Relaxed structures: YScInAl

In YScInAl, one In atom in 8 was replaced by Ga, Cd or Hg. All runs used one cell of 32 atoms, in which the atoms and the lattice relaxed.

YScInAl (P4mm), relaxed in PBEsol:
{"group": "P4mm", "cell": {"a": 3.52, "c": 7.135}, "sites": [["Al", "1b", 0.5, 0.5, 0.7421], ["In", "1b", 0.5, 0.5, 0.2829], ["Sc", "1a", 0, 0, 0.5224], ["Y", "1a", 0, 0, 0.0014]]}

YScInAl (P4mm), relaxed in HSE06:
{"group": "P4mm", "cell": {"a": 3.548, "c": 7.247}, "sites": [["Al", "1b", 0.5, 0.5, 0.742], ["In", "1b", 0.5, 0.5, 0.2832], ["Sc", "1a", 0, 0, 0.5231], ["Y", "1a", 0, 0, 0.0005]]}

Ga substituting for In in YScInAl (P4mm), 1 in 8, relaxed in r2SCAN:
{"group": "I4mm", "cell": {"a": 10.057, "c": 14.299}, "sites": [["Al", "2a", 0, 0, 0.1267], ["Al", "2a", 0, 0, 0.6288], ["Al", "4b", 0, 0.5, 0.1315], ["Al", "8c", 0.2497, 0.2497, 0.1297], ["Ga", "2a", 0, 0, 0.3588], ["In", "2a", 0, 0, 0.8598], ["In", "4b", 0, 0.5, 0.3558], ["In", "8c", 0.2472, 0.2472, 0.8578], ["Sc", "8d", 0, 0.2428, 0.2424], ["Sc", "8d", 0, 0.2491, 0.7373], ["Y", "8d", 0, 0.2465, 0.4964], ["Y", "8d", 0, 0.2528, 0.0005]]}

Ga substituting for In in YScInAl (P4mm), 1 in 8, relaxed in PBEsol:
{"group": "I4mm", "cell": {"a": 9.948, "c": 14.156}, "sites": [["Al", "2a", 0, 0, 0.1264], ["Al", "2a", 0, 0, 0.6286], ["Al", "4b", 0, 0.5, 0.1307], ["Al", "8c", 0.2497, 0.2497, 0.1291], ["Ga", "2a", 0, 0, 0.3594], ["In", "2a", 0, 0, 0.8601], ["In", "4b", 0, 0.5, 0.3566], ["In", "8c", 0.2473, 0.2473, 0.8584], ["Sc", "8d", 0, 0.243, 0.2424], ["Sc", "8d", 0, 0.2494, 0.7375], ["Y", "8d", 0, 0.2465, 0.4963], ["Y", "8d", 0, 0.2525, 0.0002]]}

Ga substituting for In in YScInAl (P4mm), 1 in 8, relaxed in HSE06:
{"group": "I4mm", "cell": {"a": 10.036, "c": 14.358}, "sites": [["Al", "2a", 0, 0, 0.1259], ["Al", "2a", 0, 0, 0.6276], ["Al", "4b", 0, 0.5, 0.1315], ["Al", "8c", 0.2497, 0.2497, 0.1292], ["Ga", "2a", 0, 0, 0.3599], ["In", "2a", 0, 0, 0.8608], ["In", "4b", 0, 0.5, 0.3557], ["In", "8c", 0.2473, 0.2473, 0.8583], ["Sc", "8d", 0, 0.2423, 0.2421], ["Sc", "8d", 0, 0.2486, 0.737], ["Y", "8d", 0, 0.2472, 0.4966], ["Y", "8d", 0, 0.2533, 0.0007]]}

Cd substituting for In in YScInAl (P4mm), 1 in 8, relaxed in r2SCAN:
{"group": "I4mm", "cell": {"a": 10.066, "c": 14.387}, "sites": [["Al", "2a", 0, 0, 0.1297], ["Al", "2a", 0, 0, 0.6274], ["Al", "4b", 0, 0.5, 0.1303], ["Al", "8c", 0.2499, 0.2499, 0.6294], ["Cd", "2a", 0, 0, 0.3576], ["In", "2a", 0, 0, 0.859], ["In", "4b", 0, 0.5, 0.3569], ["In", "8c", 0.2475, 0.2475, 0.3579], ["Sc", "8d", 0, 0.2484, 0.2388], ["Sc", "8d", 0, 0.249, 0.7393], ["Y", "8d", 0, 0.2501, 0.4995], ["Y", "8d", 0, 0.2505, 0.9992]]}

Cd substituting for In in YScInAl (P4mm), 1 in 8, relaxed in PBEsol:
{"group": "I4mm", "cell": {"a": 9.959, "c": 14.241}, "sites": [["Al", "2a", 0, 0, 0.1292], ["Al", "2a", 0, 0, 0.6272], ["Al", "4b", 0, 0.5, 0.1297], ["Al", "8c", 0.2499, 0.2499, 0.6289], ["Cd", "2a", 0, 0, 0.3579], ["In", "2a", 0, 0, 0.8594], ["In", "4b", 0, 0.5, 0.3576], ["In", "8c", 0.2477, 0.2477, 0.3585], ["Sc", "8d", 0, 0.2484, 0.239], ["Sc", "8d", 0, 0.2491, 0.7394], ["Y", "8d", 0, 0.2499, 0.4993], ["Y", "8d", 0, 0.2505, 0.9991]]}

Cd substituting for In in YScInAl (P4mm), 1 in 8, relaxed in HSE06:
{"group": "I4mm", "cell": {"a": 10.046, "c": 14.437}, "sites": [["Al", "2a", 0, 0, 0.1294], ["Al", "2a", 0, 0, 0.6268], ["Al", "4b", 0, 0.5, 0.1299], ["Al", "8c", 0.2499, 0.2499, 0.629], ["Cd", "2a", 0, 0, 0.3581], ["In", "2a", 0, 0, 0.8595], ["In", "4b", 0, 0.5, 0.3573], ["In", "8c", 0.2473, 0.2473, 0.3583], ["Sc", "8d", 0, 0.2485, 0.2385], ["Sc", "8d", 0, 0.2489, 0.7392], ["Y", "8d", 0, 0.2504, 0.4998], ["Y", "8d", 0, 0.2505, 0.9993]]}

Hg substituting for In in YScInAl (P4mm), 1 in 8, relaxed in r2SCAN:
{"group": "I4mm", "cell": {"a": 10.069, "c": 14.372}, "sites": [["Al", "2a", 0, 0, 0.1283], ["Al", "2a", 0, 0, 0.6283], ["Al", "4b", 0, 0.5, 0.1304], ["Al", "8c", 0.2498, 0.2498, 0.6296], ["Hg", "2a", 0, 0, 0.3545], ["In", "2a", 0, 0, 0.8593], ["In", "4b", 0, 0.5, 0.3572], ["In", "8c", 0.25, 0.25, 0.358], ["Sc", "8d", 0, 0.2476, 0.2399], ["Sc", "8d", 0, 0.2495, 0.7387], ["Y", "8d", 0, 0.2481, 0.4986], ["Y", "8d", 0, 0.2514, 0.9999]]}

Hg substituting for In in YScInAl (P4mm), 1 in 8, relaxed in PBEsol:
{"group": "I4mm", "cell": {"a": 9.963, "c": 14.23}, "sites": [["Al", "2a", 0, 0, 0.1283], ["Al", "2a", 0, 0, 0.6282], ["Al", "4b", 0, 0.5, 0.1295], ["Al", "8c", 0.2498, 0.2498, 0.6291], ["Hg", "2a", 0, 0, 0.3546], ["In", "2a", 0, 0, 0.8594], ["In", "4b", 0, 0.5, 0.3582], ["In", "8c", 0.2499, 0.2499, 0.3586], ["Sc", "8d", 0, 0.2481, 0.2399], ["Sc", "8d", 0, 0.2498, 0.7389], ["Y", "8d", 0, 0.2479, 0.4985], ["Y", "8d", 0, 0.251, 0.9997]]}

Hg substituting for In in YScInAl (P4mm), 1 in 8, relaxed in HSE06:
{"group": "I4mm", "cell": {"a": 10.047, "c": 14.425}, "sites": [["Al", "2a", 0, 0, 0.1281], ["Al", "2a", 0, 0, 0.6275], ["Al", "4b", 0, 0.5, 0.13], ["Al", "8c", 0.2498, 0.2498, 0.6291], ["Hg", "2a", 0, 0, 0.3548], ["In", "2a", 0, 0, 0.8599], ["In", "4b", 0, 0.5, 0.3575], ["In", "8c", 0.2497, 0.2497, 0.3584], ["Sc", "8d", 0, 0.2477, 0.2397], ["Sc", "8d", 0, 0.2493, 0.7387], ["Y", "8d", 0, 0.2484, 0.4989], ["Y", "8d", 0, 0.2514, 0.0001]]}
